Crystal record: LaPbO2Cl (P21/m)

The starting structure is a calculated one from the Alexandria database (agm004998556).

Structure relaxed by HSE06 in our DFT code. Also run on that structure: mTASK (VASP). Relaxed separately: r2SCAN (our DFT code) and the machine-learned potential SevenNet-0+D3(BJ).

Computing times, on virtual CPUs of a shared AMD EPYC server
Method | k-points | One run
HSE06 (our DFT code) | 4×6×3 | 86 s on 2 CPUs
HSE06 (VASP) | 3×4×2 | not given
r2SCAN (our DFT code) | 4×6×3 | 58 s on 1 CPU
mTASK (VASP) | 4×6×3 | not given
SCAN (VASP) | 4×6×3 | not given
HSE12 (VASP) | 2×4×2 | not given
SevenNet-0+D3(BJ) | n/a | under 1 s on 1 CPU
One run is the wall time to compute the 10-atom cell from scratch, at fixed geometry with those k-points, plus any analysis of its bands, orbitals and charges, which differs between methods. Semilocal runs correct the energies, forces and stresses of HSE06 (VASP) for a coarse k-mesh, and a single run's time leaves them out.

Spin-orbit coupling is left out of the properties listed below, though the crystal holds Pb. mTASK is a more strongly nonlocal form of the meta-GGA TASK, made for the gaps of low-dimensional materials.

The crystal is monoclinic (P21/m). Its primitive cell in fractional coordinates:
a, b, c = 6.996, 4.101, 8.36 Å; α, β, γ = 90°, 107.43°, 90°
O 0.004 0.75 0.121
O 0.996 0.25 0.879
O 0.9995 0.75 0.6211
O 0.0005 0.25 0.3789
Cl 0.5556 0.75 0.1926
Cl 0.4444 0.25 0.8074
La 0.1666 0.75 0.9085
La 0.8334 0.25 0.0915
Pb 0.1768 0.75 0.4284
Pb 0.8232 0.25 0.5716

La has 3 Cl at 3.03 to 3.11 and 4 O at 2.34 to 2.38 Å; Pb has 4 O at 2.31 to 2.49 Å.

At 0 K, PBEsol in our DFT code finds no imaginary vibration at the zone centre.

Band gap (eV): HSE06 gives 4.24, r2SCAN gives 3.62, mTASK gives 5.06
Formation energy (eV/atom): HSE06 gives −2.420, r2SCAN gives −2.587, SevenNet-0+D3(BJ) gives −2.453
Volume per atom (Å³): HSE06 gives 22.88, r2SCAN gives 22.72, SevenNet-0+D3(BJ) gives 22.15
Bulk modulus (GPa): SevenNet-0+D3(BJ) gives 39
Harmonic-mean electron mass (m_e): r2SCAN gives 0.705, mTASK gives 1.048
Harmonic-mean hole mass (m_e): r2SCAN gives 1.64, mTASK gives 1.83
Shear modulus (GPa): SevenNet-0+D3(BJ) gives 12

In HSE06 the gap is indirect; the valence edge is mainly O p and Pb s.